Relaxed structures: TiCoNi2Al2

Films of TiCoNi2Al2 with (010) faces were cut to different thicknesses. Each has the bulk's composition, and bare surfaces. Indices refer to the conventional cell of the ordered crystal (Amm2). The in-plane lattice was held at the bulk's, and all atoms relaxed.

The (010) surface of TiCoNi2Al2 (Amm2), 4.0 Å film, relaxed in r2SCAN (VASP):
12
Lattice="9.0058 0 0 0 4.0585 0 0 0 15.0191" pbc="T T F"
Al 7.734 2.029 6.123
Ti 5.731 0 6.384
Ni 0.269 0 6.495
Al 1.674 2.029 6.523
Ni 4.289 2.029 6.871
Co 2.818 0 7.178
Co 7.321 0 7.841
Ni 8.791 2.029 8.148
Ni 4.772 0 8.525
Al 6.177 2.029 8.496
Ti 1.228 0 8.635
Al 3.231 2.029 8.897

The (010) surface of TiCoNi2Al2 (Amm2), 4.0 Å film, relaxed in PBEsol (VASP):
12
Lattice="8.9768 0 0 0 4.0477 0 0 0 15.0191" pbc="T T F"
Al 7.69 2.024 6.097
Ti 5.696 0 6.394
Ni 0.273 0 6.493
Al 1.687 2.024 6.497
Ni 4.282 2.024 6.9
Co 2.813 0 7.189
Co 7.301 0 7.83
Ni 8.77 2.024 8.119
Ni 4.762 0 8.526
Al 6.175 2.024 8.522
Ti 1.208 0 8.625
Al 3.202 2.024 8.922

The (010) surface of TiCoNi2Al2 (Amm2), 6.1 Å film, relaxed in r2SCAN (VASP) (doubtful: the cell's symmetry or starting geometry may have kept it from a lower structure):
18
Lattice="9.0058 0 0 0 4.0585 0 0 0 17.0381" pbc="T T F"
Al 1.533 2.029 6.375
Al 7.769 2.029 6.418
Ni 0.034 0 6.532
Ti 5.923 0 6.502
Ni 4.481 2.029 6.631
Co 2.85 0 6.784
Ti 1.354 0 8.519
Ni 4.623 0 8.519
Co 7.272 0 8.519
Al 3.165 2.029 8.519
Al 6.024 2.029 8.519
Ni 8.931 2.029 8.519
Co 2.85 0 10.254
Ni 4.481 2.029 10.407
Ni 0.034 0 10.507
Ti 5.923 0 10.537
Al 7.769 2.029 10.621
Al 1.533 2.029 10.664

The (010) surface of TiCoNi2Al2 (Amm2), 6.1 Å film, relaxed in PBEsol (VASP) (doubtful: the cell's symmetry or starting geometry may have kept it from a lower structure):
18
Lattice="8.9768 0 0 0 4.0477 0 0 0 17.0381" pbc="T T F"
Al 1.533 2.024 6.364
Al 7.74 2.024 6.387
Ni 0.034 0 6.535
Ti 5.908 0 6.514
Ni 4.471 2.024 6.633
Co 2.843 0 6.818
Ti 1.325 0 8.519
Ni 4.627 0 8.519
Co 7.251 0 8.519
Al 3.146 2.024 8.519
Al 6.018 2.024 8.519
Ni 8.877 2.024 8.519
Co 2.843 0 10.22
Ni 4.471 2.024 10.405
Ni 0.034 0 10.504
Ti 5.908 0 10.524
Al 1.533 2.024 10.674
Al 7.74 2.024 10.651

The (010) surface of TiCoNi2Al2 (Amm2), 8.1 Å film, relaxed in r2SCAN (VASP):
24
Lattice="9.0058 0 0 0 4.0585 0 0 0 19.0572" pbc="T T F"
Al 1.601 2.029 6.377
Al 7.769 2.029 6.434
Ti 5.844 0 6.483
Ni 0.091 0 6.552
Co 2.879 0 6.748
Ni 4.338 2.029 6.654
Co 7.29 0 8.357
Ni 0.062 2.029 8.447
Ti 1.458 0 8.505
Ni 4.543 0 8.524
Al 5.946 2.029 8.461
Al 3.209 2.029 8.665
Al 7.712 2.029 10.392
Ni 0.04 0 10.533
Ti 5.961 0 10.552
Al 1.443 2.029 10.596
Ni 4.565 2.029 10.61
Co 2.787 0 10.7
Co 7.382 0 12.309
Ni 8.841 2.029 12.403
Ni 4.594 0 12.505
Ti 1.341 0 12.574
Al 3.266 2.029 12.623
Al 6.104 2.029 12.68

The (010) surface of TiCoNi2Al2 (Amm2), 8.1 Å film, relaxed in PBEsol (VASP):
24
Lattice="8.9768 0 0 0 4.0477 0 0 0 19.0572" pbc="T T F"
Al 1.601 2.024 6.366
Al 7.735 2.024 6.421
Ti 5.817 0 6.499
Ni 0.096 0 6.565
Ni 4.326 2.024 6.661
Co 2.877 0 6.761
Co 7.27 0 8.35
Ni 0.063 2.024 8.437
Ti 1.453 0 8.506
Ni 4.527 0 8.53
Al 5.925 2.024 8.467
Al 3.193 2.024 8.673
Al 7.682 2.024 10.384
Ni 0.039 0 10.527
Ti 5.941 0 10.551
Al 1.436 2.024 10.59
Ni 4.552 2.024 10.621
Co 2.782 0 10.707
Co 7.366 0 12.296
Ni 8.815 2.024 12.396
Ni 4.585 0 12.492
Ti 1.329 0 12.558
Al 3.246 2.024 12.636
Al 6.09 2.024 12.691
